Crystal record: HgCu3O2 (P2)

HgCu3O2 was derived from InCu3O2 (P2; itself made from Cu2O by substitution) by replacing In by Hg.

How was it computed?
r2SCAN: meta-GGA DFT (our DFT code), gave the structure
HSE06: hybrid DFT (VASP), at the r2SCAN geometry
PBEsol: plane-wave DFT (our DFT code), relaxed for itself

Computing times, on virtual CPUs of a shared AMD EPYC server
Method | k-points | One run
r2SCAN (our DFT code) | 5×6×3 | 1.9 min on 1 CPU
PBEsol (our DFT code) | 5×6×3 | 64 s on 1 CPU
LAK (VASP) | 5×6×3 | not given
MGGAC (VASP) | 5×6×3 | not given
HSE06 (VASP) | 3×3×2 | not given
HSE12 (VASP) | 3×3×2 | not given
One run is the wall time to compute the 12-atom cell from scratch, at fixed geometry with those k-points, plus any analysis of its bands, orbitals and charges, which differs between methods.

The cell's proportions changed by 26% as it relaxed. A machine-learned potential finds that this structure, once disturbed, distorts and gains at least 23 meV per atom. Spin-orbit coupling is left out of the properties listed below, though the crystal holds Hg.

Where are the atoms?
The crystal is monoclinic (P2). Its primitive cell in fractional coordinates:
a, b, c = 5.179, 4.108, 8.874 Å; α, β, γ = 90°, 108.98°, 90°
O 0.5 0.45 0
O 0.8825 0.9664 0.809
O 0.5 0.5168 0.5
O 0.1175 0.9664 0.191
Cu 0.3296 0.7182 0.1084
Cu 0.1984 0.1928 0.8963
Cu 0.6704 0.7182 0.8916
Cu 0.8016 0.1928 0.1037
Cu 0.3152 0.2543 0.3383
Cu 0.6848 0.2543 0.6617
Hg 0.2455 0.8849 0.6196
Hg 0.7545 0.8849 0.3804

What does the calculation predict?
Band gap (eV): r2SCAN gives 0.00, HSE06 gives 0.28, PBEsol gives 0.00
Formation energy (eV/atom): r2SCAN gives −0.382, PBEsol gives −0.298
Volume per atom (Å³): r2SCAN gives 14.88, PBEsol gives 14.54
Highest TO phonon at Γ (cm⁻¹): r2SCAN gives 681, PBEsol gives 678

It has no band gap in r2SCAN. The machine-learned potential MACE-MPA-0+D3(BJ) has no result, as it relaxes the crystal to another structure.

What is known of its stability?
At 0 K, r2SCAN finds no imaginary vibration at the zone centre, though PBEsol finds it unstable against strain.